Relaxed structures: TaC

One point defect at a time was put into TaC: C vacancy (site 1 of 2); C vacancy (site 2 of 2). The perfect cell has 32 atoms. Its lattice was held, and the atoms relaxed.

TaC (P63mc), relaxed in PBE (VASP):
{"group": "P6_3mc", "cell": {"a": 3.425, "c": 11.094}, "sites": [["C", "2a", 0, 0, 0.0009], ["C", "2b", "1/3", "2/3", 0.2489], ["Ta", "2a", 0, 0, 0.1905], ["Ta", "2b", "1/3", "2/3", 0.4357]]}

A neutral C vacancy (site 1 of 2) in TaC (P63mc), 32-atom cell, relaxed in PBE (VASP):
{"group": "P3m1", "cell": {"a": 6.85, "c": 11.094}, "sites": [["C", "1a", 0, 0, 0.0026], ["C", "1a", 0, 0, 0.497], ["C", "1c", "2/3", "1/3", 0.2477], ["C", "3d", 0.1674, 0.3348, 0.2511], ["C", "3d", 0.346, 0.173, 0.7416], ["C", "3d", 0.5023, 0.0046, 0.9956], ["C", "3d", 0.5033, 0.0066, 0.508], ["Ta", "1a", 0, 0, 0.194], ["Ta", "1a", 0, 0, 0.686], ["Ta", "1b", "1/3", "2/3", 0.941], ["Ta", "1c", "2/3", "1/3", 0.437], ["Ta", "3d", 0.0019, 0.501, 0.1873], ["Ta", "3d", 0.036, 0.518, 0.6983], ["Ta", "3d", 0.1702, 0.3403, 0.4404], ["Ta", "3d", 0.3299, 0.165, 0.9289]]}

A neutral C vacancy (site 2 of 2) in TaC (P63mc), 32-atom cell, relaxed in PBE (VASP):
{"group": "P3m1", "cell": {"a": 6.85, "c": 11.094}, "sites": [["C", "1a", 0, 0, 0.0014], ["C", "1b", "1/3", "2/3", 0.7493], ["C", "1c", "2/3", "1/3", 0.2501], ["C", "3d", 0.0088, 0.5044, 0.4931], ["C", "3d", 0.167, 0.334, 0.2554], ["C", "3d", 0.3286, 0.1643, 0.747], ["C", "3d", 0.5007, 0.0014, 0.0025], ["Ta", "1a", 0, 0, 0.1974], ["Ta", "1a", 0, 0, 0.6699], ["Ta", "1b", "1/3", "2/3", 0.936], ["Ta", "1c", "2/3", "1/3", 0.436], ["Ta", "3d", 0.0017, 0.5009, 0.6854], ["Ta", "3d", 0.0033, 0.5016, 0.1927], ["Ta", "3d", 0.1516, 0.3032, 0.4442], ["Ta", "3d", 0.3316, 0.1658, 0.9354]]}
